Relaxed structures: CsRbTl2I4

In CsRbTl2I4, one Tl atom in 8 (site 1 of 2) was replaced by In, Hg or Pb. All runs used one cell of 32 atoms, in which the atoms and the lattice relaxed.

CsRbTl2I4 (P2/m), relaxed in HSE06:
{"group": "P2/m", "cell": {"a": 9.032, "b": 5.21, "c": 9.04, "beta": 109.42}, "sites": [["Cs", "1a", 0, 0, 0], ["I", "2m", 0.2503, 0, 0.7344], ["I", "2n", 0.2623, 0.5, 0.2703], ["Rb", "1e", 0.5, 0.5, 0], ["Tl", "1f", 0, 0.5, 0.5], ["Tl", "1g", 0.5, 0, 0.5]]}

CsRbTl2I4 (P2/m), relaxed in CAM-B3LYP:
{"group": "P2/m", "cell": {"a": 9.123, "b": 5.263, "c": 9.135, "beta": 109.42}, "sites": [["Cs", "1a", 0, 0, 0], ["I", "2m", 0.2518, 0, 0.7374], ["I", "2n", 0.2619, 0.5, 0.2677], ["Rb", "1e", 0.5, 0.5, 0], ["Tl", "1f", 0, 0.5, 0.5], ["Tl", "1g", 0.5, 0, 0.5]]}

In substituting for Tl (site 1 of 2) in CsRbTl2I4 (P2/m), 1 in 8, relaxed in HSE06:
{"group": "C2/m", "cell": {"a": 18.058, "b": 20.832, "c": 10.435, "beta": 125.26}, "sites": [["Cs", "8j", 0.2499, 0.1249, 0.9997], ["I", "4i", 0.2451, 0, 0.7287], ["I", "4i", 0.246, 0.5, 0.7296], ["I", "8j", 0.0079, 0.3749, 0.2653], ["I", "8j", 0.008, 0.1245, 0.2665], ["I", "8j", 0.2461, 0.2501, 0.7298], ["In", "2c", 0, 0, 0.5], ["Rb", "2a", 0, 0, 0], ["Rb", "2b", 0, 0.5, 0], ["Rb", "4g", 0, 0.2497, 0], ["Tl", "2d", 0, 0.5, 0.5], ["Tl", "4h", 0, 0.2499, 0.5], ["Tl", "8j", 0.25, 0.125, 0.5001]]}

In substituting for Tl (site 1 of 2) in CsRbTl2I4 (P2/m), 1 in 8, relaxed in PBEsol:
{"group": "C2/m", "cell": {"a": 17.559, "b": 20.254, "c": 10.171, "beta": 125.17}, "sites": [["Cs", "8j", 0.25, 0.125, 0.9998], ["I", "4i", 0.2437, 0, 0.7253], ["I", "4i", 0.2446, 0.5, 0.7261], ["I", "8j", 0.009, 0.1244, 0.2703], ["I", "8j", 0.009, 0.3749, 0.2691], ["I", "8j", 0.2447, 0.2501, 0.7263], ["In", "2c", 0, 0, 0.5], ["Rb", "2a", 0, 0, 0], ["Rb", "2b", 0, 0.5, 0], ["Rb", "4g", 0, 0.2496, 0], ["Tl", "2d", 0, 0.5, 0.5], ["Tl", "4h", 0, 0.2499, 0.5], ["Tl", "8j", 0.25, 0.125, 0.5001]]}

In substituting for Tl (site 1 of 2) in CsRbTl2I4 (P2/m), 1 in 8, relaxed in r2SCAN:
{"group": "C2/m", "cell": {"a": 17.943, "b": 20.684, "c": 10.377, "beta": 125.28}, "sites": [["Cs", "8j", 0.2499, 0.1249, 0.9998], ["I", "4i", 0.2449, 0, 0.7273], ["I", "4i", 0.2457, 0.5, 0.7281], ["I", "8j", 0.0085, 0.375, 0.2666], ["I", "8j", 0.0087, 0.1246, 0.2675], ["I", "8j", 0.2457, 0.25, 0.7283], ["In", "2c", 0, 0, 0.5], ["Rb", "2a", 0, 0, 0], ["Rb", "2b", 0, 0.5, 0], ["Rb", "4g", 0, 0.2498, 0], ["Tl", "2d", 0, 0.5, 0.5], ["Tl", "4h", 0, 0.25, 0.5], ["Tl", "8j", 0.2498, 0.1249, 0.5]]}

In substituting for Tl (site 1 of 2) in CsRbTl2I4 (P2/m), 1 in 8, relaxed in r2SCAN+rVV10:
{"group": "C2/m", "cell": {"a": 17.691, "b": 20.37, "c": 10.249, "beta": 125.23}, "sites": [["Cs", "8j", 0.2499, 0.1249, 0.9997], ["I", "4i", 0.2452, 0, 0.7274], ["I", "4i", 0.2458, 0.5, 0.7281], ["I", "8j", 0.0086, 0.3749, 0.2665], ["I", "8j", 0.0087, 0.1246, 0.2675], ["I", "8j", 0.2459, 0.2501, 0.7283], ["In", "2c", 0, 0, 0.5], ["Rb", "2a", 0, 0, 0], ["Rb", "2b", 0, 0.5, 0], ["Rb", "4g", 0, 0.2497, 0], ["Tl", "2d", 0, 0.5, 0.5], ["Tl", "4h", 0, 0.2499, 0.5], ["Tl", "8j", 0.2498, 0.375, 0.4998]]}

In substituting for Tl (site 1 of 2) in CsRbTl2I4 (P2/m), 1 in 8, relaxed in CAM-B3LYP:
{"group": "C2/m", "cell": {"a": 18.247, "b": 21.052, "c": 10.548, "beta": 125.25}, "sites": [["Cs", "8j", 0.2499, 0.125, 0.9999], ["I", "4i", 0.247, 0, 0.7321], ["I", "4i", 0.2471, 0.5, 0.7323], ["I", "8j", 0.0072, 0.375, 0.2626], ["I", "8j", 0.0073, 0.1249, 0.2628], ["I", "8j", 0.2471, 0.25, 0.7324], ["In", "2c", 0, 0, 0.5], ["Rb", "2a", 0, 0, 0], ["Rb", "2b", 0, 0.5, 0], ["Rb", "4g", 0, 0.25, 0], ["Tl", "2d", 0, 0.5, 0.5], ["Tl", "4h", 0, 0.25, 0.5], ["Tl", "8j", 0.25, 0.375, 0.5]]}

Hg substituting for Tl (site 1 of 2) in CsRbTl2I4 (P2/m), 1 in 8, spin-polarized, relaxed in HSE06:
{"group": "C2/m", "cell": {"a": 17.975, "b": 20.752, "c": 10.402, "beta": 125.07}, "sites": [["Cs", "8j", 0.2484, 0.3758, 0.0006], ["Hg", "2b", 0, 0.5, 0], ["I", "4i", 0.24, 0.5, 0.2579], ["I", "4i", 0.246, 0, 0.2626], ["I", "8j", 0.0068, 0.1258, 0.251], ["I", "8j", 0.0091, 0.3802, 0.2415], ["I", "8j", 0.247, 0.2492, 0.2629], ["Rb", "2c", 0, 0, 0.5], ["Rb", "2d", 0, 0.5, 0.5], ["Rb", "4h", 0, 0.253, 0.5], ["Tl", "2a", 0, 0, 0], ["Tl", "4g", 0, 0.251, 0], ["Tl", "8j", 0.2499, 0.1245, 0.5014]]}

Hg substituting for Tl (site 1 of 2) in CsRbTl2I4 (P2/m), 1 in 8, spin-polarized, relaxed in PBEsol:
{"group": "C2/m", "cell": {"a": 17.5, "b": 20.212, "c": 10.129, "beta": 125.13}, "sites": [["Cs", "8j", 0.2475, 0.3757, 0.9996], ["Hg", "2b", 0, 0.5, 0], ["I", "4i", 0.237, 0.5, 0.257], ["I", "4i", 0.2445, 0, 0.2634], ["I", "8j", 0.0071, 0.1257, 0.2486], ["I", "8j", 0.0113, 0.3798, 0.2413], ["I", "8j", 0.2454, 0.2492, 0.2632], ["Rb", "2c", 0, 0, 0.5], ["Rb", "2d", 0, 0.5, 0.5], ["Rb", "4h", 0, 0.2534, 0.5], ["Tl", "2a", 0, 0, 0], ["Tl", "4g", 0, 0.2508, 0], ["Tl", "8j", 0.2488, 0.1247, 0.5002]]}

Hg substituting for Tl (site 1 of 2) in CsRbTl2I4 (P2/m), 1 in 8, spin-polarized, relaxed in r2SCAN:
{"group": "C2/m", "cell": {"a": 17.847, "b": 20.627, "c": 10.338, "beta": 125.05}, "sites": [["Cs", "8j", 0.248, 0.3758, 0.0002], ["Hg", "2b", 0, 0.5, 0], ["I", "4i", 0.2402, 0.5, 0.2594], ["I", "4i", 0.2455, 0, 0.263], ["I", "8j", 0.0069, 0.1258, 0.2504], ["I", "8j", 0.0103, 0.3797, 0.243], ["I", "8j", 0.2466, 0.2494, 0.2637], ["Rb", "2c", 0, 0, 0.5], ["Rb", "2d", 0, 0.5, 0.5], ["Rb", "4h", 0, 0.2532, 0.5], ["Tl", "2a", 0, 0, 0], ["Tl", "4g", 0, 0.2506, 0], ["Tl", "8j", 0.2492, 0.1247, 0.5007]]}

Hg substituting for Tl (site 1 of 2) in CsRbTl2I4 (P2/m), 1 in 8, spin-polarized, relaxed in r2SCAN+rVV10:
{"group": "C2/m", "cell": {"a": 17.64, "b": 20.333, "c": 10.203, "beta": 125.23}, "sites": [["Cs", "8j", 0.2481, 0.3758, 0.9999], ["Hg", "2b", 0, 0.5, 0], ["I", "4i", 0.2381, 0.5, 0.2576], ["I", "4i", 0.2456, 0, 0.2638], ["I", "8j", 0.0072, 0.1258, 0.251], ["I", "8j", 0.0103, 0.3794, 0.2435], ["I", "8j", 0.2464, 0.2492, 0.263], ["Rb", "2c", 0, 0, 0.5], ["Rb", "2d", 0, 0.5, 0.5], ["Rb", "4h", 0, 0.2537, 0.5], ["Tl", "2a", 0, 0, 0], ["Tl", "4g", 0, 0.2507, 0], ["Tl", "8j", 0.2493, 0.125, 0.5007]]}

Hg substituting for Tl (site 1 of 2) in CsRbTl2I4 (P2/m), 1 in 8, spin-polarized, relaxed in CAM-B3LYP:
{"group": "C2/m", "cell": {"a": 18.194, "b": 20.974, "c": 10.501, "beta": 125.24}, "sites": [["Cs", "8j", 0.2491, 0.3756, 0.0011], ["Hg", "2b", 0, 0.5, 0], ["I", "4i", 0.2413, 0.5, 0.2572], ["I", "4i", 0.2466, 0, 0.2614], ["I", "8j", 0.0064, 0.1258, 0.2529], ["I", "8j", 0.0079, 0.3807, 0.2415], ["I", "8j", 0.2484, 0.249, 0.2627], ["Rb", "2c", 0, 0, 0.5], ["Rb", "2d", 0, 0.5, 0.5], ["Rb", "4h", 0, 0.2529, 0.5], ["Tl", "2a", 0, 0, 0], ["Tl", "4g", 0, 0.2514, 0], ["Tl", "8j", 0.2499, 0.3758, 0.4977]]}

Pb substituting for Tl (site 1 of 2) in CsRbTl2I4 (P2/m), 1 in 8, spin-polarized, relaxed in HSE06:
{"group": "C2/m", "cell": {"a": 17.845, "b": 20.723, "c": 10.366, "beta": 123.08}, "sites": [["Cs", "8j", 0.2419, 0.3789, 0.0025], ["I", "4i", 0.2332, 0, 0.7019], ["I", "4i", 0.2456, 0, 0.2606], ["I", "8j", 0.0011, 0.1279, 0.2416], ["I", "8j", 0.0177, 0.384, 0.2443], ["I", "8j", 0.2484, 0.2474, 0.2593], ["Pb", "2b", 0, 0.5, 0], ["Rb", "2c", 0, 0, 0.5], ["Rb", "2d", 0, 0.5, 0.5], ["Rb", "4h", 0, 0.2534, 0.5], ["Tl", "2a", 0, 0, 0], ["Tl", "4g", 0, 0.2464, 0], ["Tl", "8j", 0.242, 0.1249, 0.4922]]}

Pb substituting for Tl (site 1 of 2) in CsRbTl2I4 (P2/m), 1 in 8, spin-polarized, relaxed in PBEsol:
{"group": "C2/m", "cell": {"a": 17.183, "b": 20.203, "c": 10.1, "beta": 122.69}, "sites": [["Cs", "8j", 0.2382, 0.3797, 0.9981], ["I", "4i", 0.2407, 0, 0.7064], ["I", "4i", 0.2439, 0, 0.2637], ["I", "8j", 0.0015, 0.1272, 0.7623], ["I", "8j", 0.0231, 0.3825, 0.2479], ["I", "8j", 0.2457, 0.2477, 0.257], ["Pb", "2b", 0, 0.5, 0], ["Rb", "2c", 0, 0, 0.5], ["Rb", "2d", 0, 0.5, 0.5], ["Rb", "4h", 0, 0.2534, 0.5], ["Tl", "2a", 0, 0, 0], ["Tl", "4g", 0, 0.2468, 0], ["Tl", "8j", 0.2387, 0.1265, 0.4891]]}

Pb substituting for Tl (site 1 of 2) in CsRbTl2I4 (P2/m), 1 in 8, spin-polarized, relaxed in r2SCAN:
{"group": "C2/m", "cell": {"a": 17.578, "b": 20.604, "c": 10.294, "beta": 122.57}, "sites": [["Cs", "8j", 0.2387, 0.3798, 0.0004], ["I", "4i", 0.2352, 0, 0.701], ["I", "4i", 0.2453, 0, 0.2631], ["I", "8j", 0.0011, 0.1274, 0.7601], ["I", "8j", 0.0216, 0.3825, 0.2486], ["I", "8j", 0.2475, 0.247, 0.258], ["Pb", "2b", 0, 0.5, 0], ["Rb", "2c", 0, 0, 0.5], ["Rb", "2d", 0, 0.5, 0.5], ["Rb", "4h", 0, 0.254, 0.5], ["Tl", "2a", 0, 0, 0], ["Tl", "4g", 0, 0.2464, 0], ["Tl", "8j", 0.2392, 0.126, 0.4895]]}

Pb substituting for Tl (site 1 of 2) in CsRbTl2I4 (P2/m), 1 in 8, spin-polarized, relaxed in r2SCAN+rVV10:
{"group": "C2/m", "cell": {"a": 17.196, "b": 20.309, "c": 10.153, "beta": 122.09}, "sites": [["Cs", "8j", 0.2347, 0.3809, 0.9972], ["I", "4i", 0.2379, 0, 0.702], ["I", "4i", 0.245, 0, 0.2652], ["I", "8j", 0.005, 0.1271, 0.7627], ["I", "8j", 0.0257, 0.3816, 0.2529], ["I", "8j", 0.2472, 0.2468, 0.2553], ["Pb", "2b", 0, 0.5, 0], ["Rb", "2c", 0, 0, 0.5], ["Rb", "2d", 0, 0.5, 0.5], ["Rb", "4h", 0, 0.2545, 0.5], ["Tl", "2a", 0, 0, 0], ["Tl", "4g", 0, 0.2464, 0], ["Tl", "8j", 0.2356, 0.1276, 0.4864]]}

Pb substituting for Tl (site 1 of 2) in CsRbTl2I4 (P2/m), 1 in 8, spin-polarized, relaxed in CAM-B3LYP:
{"group": "C2/m", "cell": {"a": 18.205, "b": 20.915, "c": 10.48, "beta": 123.58}, "sites": [["Cs", "8j", 0.2452, 0.3779, 0.0037], ["I", "4i", 0.2297, 0, 0.7029], ["I", "4i", 0.2469, 0, 0.2606], ["I", "8j", 0.0027, 0.1282, 0.2446], ["I", "8j", 0.0131, 0.3836, 0.2433], ["I", "8j", 0.2499, 0.2524, 0.7388], ["Pb", "2b", 0, 0.5, 0], ["Rb", "2c", 0, 0, 0.5], ["Rb", "2d", 0, 0.5, 0.5], ["Rb", "4h", 0, 0.2532, 0.5], ["Tl", "2a", 0, 0, 0], ["Tl", "4g", 0, 0.2469, 0], ["Tl", "8j", 0.244, 0.1242, 0.4951]]}
